Pr2SeH4 (R-3m)

Pr2SeH4 was derived from La2TeH4 (R-3m) by replacing Te by Se, then replacing La by Pr.

How was it computed?
VASP relaxed the cell in PBEsol, with PBE PAW potentials (H, Se, Pr), a 520 eV cutoff, Gaussian smearing of 0.1 eV. A copy was also relaxed with the machine-learned potential MACE-MPA-0 and r2SCAN (VASP).

Computing times, on virtual CPUs of a shared AMD EPYC server
Method | k-points | One run
PBEsol (VASP) | 10×10×10 | 4 min on 6 CPUs
r2SCAN (VASP) | 10×10×10 | 4.9 min on 16 CPUs
MGGAC (VASP) | 10×10×10 | 11 min on 4 CPUs
HSE06 (VASP) | 6×6×6 | 1.9 h on 16 CPUs
MACE-MPA-0 | n/a | under 1 s on 1 CPU
One run is the wall time to compute the 7-atom cell from scratch, at fixed geometry with those k-points, plus any analysis of its bands, orbitals and charges, which differs between methods.

PBEsol: Without U the 4f levels lie too near the Fermi level. r2SCAN: Without U the 4f levels lie too near the Fermi level. The density of states is a broadened average over interpolated bands, and can be 20% or more from the value at the Fermi level itself. The spins were started parallel, and another order may lie lower.

Where are the atoms?
The crystal is trigonal (R-3m). Its primitive cell in extended XYZ format, in Å:
7
Lattice="-1.9309 3.3445 0 -3.8619 0 0 1.9309 -1.1148 7.2086" pbc="T T T"
H 0 0 2.92
H -3.862 2.23 4.289
H -1.931 1.115 2.202
H -1.931 1.115 5.007
Se 0 0 0
Pr 0 0 5.242
Pr -3.862 2.23 1.966

What does the calculation predict?
Property | PBEsol | MACE-MPA-0 | r2SCAN
Formation energy (eV/atom) | −0.959 | −0.993 | −1.120
Spin moment per atom (μB) | 0.57 | n/a | 0.57
Volume per atom (Å³) | 13.30 | 14.73 | 14.18
Bulk modulus (GPa) | n/a | 74 | n/a
Density of states at E_F (states/eV per atom) | 1.98 | n/a | 1.58

It has no band gap in PBEsol, and the states at the Fermi level are mainly Pr f.

What is known of its stability?
At 0 K, MACE-MPA-0 finds no imaginary vibration in a supercell of 28 atoms.